Relaxed structures: SnSi2Ge3

Films of SnSi2Ge3 were cut with (100) or (110) faces. Hydrogen caps every broken bond. Indices refer to the conventional cell of the ordered crystal (C2/m). The in-plane lattice was held at the bulk's, and all atoms relaxed.

SnSi2Ge3 (C2/m), relaxed in PBEsol:
{"group": "C2/m", "cell": {"a": 17.669, "b": 4.065, "c": 8.122, "beta": 103.45}, "sites": [["Ge", "4i", 0.1236, 0.5, 0.6805], ["Ge", "4i", 0.2083, 0.5, 0.9782], ["Ge", "4i", 0.2099, 0.5, 0.4778], ["Si", "4i", 0.0437, 0, 0.6335], ["Si", "4i", 0.1345, 0.5, 0.1934], ["Sn", "4i", 0.0461, 0, 0.1607]]}

The (100) surface of SnSi2Ge3 (C2/m), 17.2 Å film, hydrogen-capped, relaxed in r2SCAN:
32
Lattice="4.0695 0 0 0 8.1302 0 0 0 30.7114" pbc="T T F"
H 0 7.533 5.951
H 0 3.131 6.318
H 0 5.119 7.238
Sn 0 6.824 7.509
H 0 1.215 7.687
Si 0 2.706 7.742
Ge 2.035 3.1 8.983
Si 2.035 7.178 8.995
Ge 2.035 5.173 10.334
Ge 2.035 1.027 10.385
Ge 0 5.103 11.724
Ge 0 0.995 11.799
Si 0 3.083 13.02
Ge 0 7.073 13.249
Sn 2.035 3.171 14.549
Si 2.035 7.031 14.615
Si 2.035 5.215 16.097
Sn 2.035 0.944 16.162
Ge 0 5.173 17.463
Si 0 1.032 17.692
Ge 0 3.12 18.912
Ge 0 7.142 18.987
Ge 2.035 3.088 20.327
Ge 2.035 7.072 20.377
Ge 2.035 1.015 21.728
Si 2.035 5.068 21.716
Si 0 1.409 22.969
H 0 2.901 23.025
Sn 0 5.421 23.203
H 0 7.127 23.473
H 0 0.985 24.393
H 0 4.713 24.76

The (100) surface of SnSi2Ge3 (C2/m), 17.2 Å film, hydrogen-capped, relaxed in PBEsol:
32
Lattice="4.0648 0 0 0 8.1216 0 0 0 30.7114" pbc="T T F"
H 0 7.453 5.97
H 0 3.079 6.313
H 0 5.04 7.356
Sn 0 6.78 7.552
H 0 1.182 7.762
Si 0 2.699 7.764
Ge 2.032 3.111 8.997
Si 2.032 7.179 9.019
Ge 2.032 1.04 10.396
Ge 2.032 5.176 10.353
Ge 0 5.093 11.738
Ge 0 0.988 11.808
Si 0 3.073 13.027
Ge 0 7.062 13.257
Sn 2.032 3.169 14.552
Si 2.032 7.023 14.616
Si 2.032 5.209 16.095
Sn 2.032 0.942 16.159
Ge 0 5.171 17.455
Si 0 1.038 17.684
Ge 0 3.123 18.903
Ge 0 7.14 18.973
Ge 2.032 3.071 20.316
Ge 2.032 7.056 20.358
Ge 2.032 1 21.714
Si 2.032 5.054 21.692
Si 0 1.412 22.947
H 0 2.929 22.95
Sn 0 5.453 23.159
H 0 7.193 23.355
H 0 1.032 24.398
H 0 4.779 24.742

The (110) surface of SnSi2Ge3 (C2/m), 7.9 Å film, hydrogen-capped, relaxed in r2SCAN:
36
Lattice="8.1302 -0.0009 0 -2.0586 8.8503 0 0 0 22.8502" pbc="T T F"
H 5.06 7.528 6.523
H 1.015 7.846 6.712
H 2.855 4.629 7.373
H -0.853 4.707 7.368
H 1.249 2.308 7.583
Si 5.048 7.022 7.928
H 4.874 2.183 7.99
Ge 1.03 7.247 8.132
Ge 3.023 5.813 8.341
Ge -1.014 5.868 8.368
Sn 1.127 1.732 9.198
Si 4.958 1.631 9.377
Sn 7.036 0.155 9.561
Si 3.128 0.217 9.697
Ge -1.028 4.901 10.614
Ge 3.028 4.918 10.612
Ge 5.047 3.486 10.926
Si 1.015 3.646 10.905
Si 5.057 8.018 11.945
Ge 1.024 8.177 11.925
Ge 3.043 6.745 12.238
Ge -1.031 6.763 12.236
Si 5.001 2.596 13.154
Sn 1.094 2.658 13.289
Si 3.172 1.181 13.474
Sn 7.003 1.081 13.652
Ge -1.045 5.796 14.483
Ge 3.048 5.85 14.509
Ge 5.041 4.416 14.719
H 3.256 0.63 14.86
Si 1.023 4.641 14.923
H 6.88 0.505 15.267
H -1.206 6.957 15.482
H 3.216 7.034 15.477
H 5.057 3.817 16.138
H 1.011 4.135 16.328

The (110) surface of SnSi2Ge3 (C2/m), 7.9 Å film, hydrogen-capped, relaxed in PBEsol:
36
Lattice="8.1216 0 0 -2.0554 8.8294 0 0 0 22.8502" pbc="T T F"
H 5.055 7.513 6.513
H 1.012 7.836 6.705
H 2.843 4.594 7.373
H -0.844 4.678 7.365
H 1.25 2.328 7.589
Si 5.043 7.001 7.93
H 4.868 2.185 7.98
Ge 1.029 7.23 8.136
Ge 3.017 5.793 8.344
Ge -1.011 5.851 8.37
Sn 1.126 1.729 9.205
Si 4.954 1.626 9.378
Sn 7.029 0.153 9.558
Si 3.124 0.218 9.699
Ge -1.028 4.888 10.616
Ge 3.024 4.904 10.615
Ge 5.043 3.478 10.926
Si 1.011 3.634 10.913
Si 5.055 8.003 11.937
Ge 1.024 8.158 11.924
Ge -1.027 6.748 12.234
Ge 3.042 6.732 12.235
Si 4.997 2.589 13.151
Sn 1.092 2.654 13.292
Si 3.167 1.181 13.472
Sn 6.995 1.078 13.645
Ge -1.045 5.785 14.48
Ge 3.049 5.843 14.507
Ge 5.037 4.406 14.715
H 3.254 0.622 14.871
Si 1.023 4.635 14.92
H 6.872 0.479 15.261
H -1.212 6.958 15.485
H 3.223 7.042 15.477
H 5.054 3.801 16.145
H 1.011 4.124 16.337
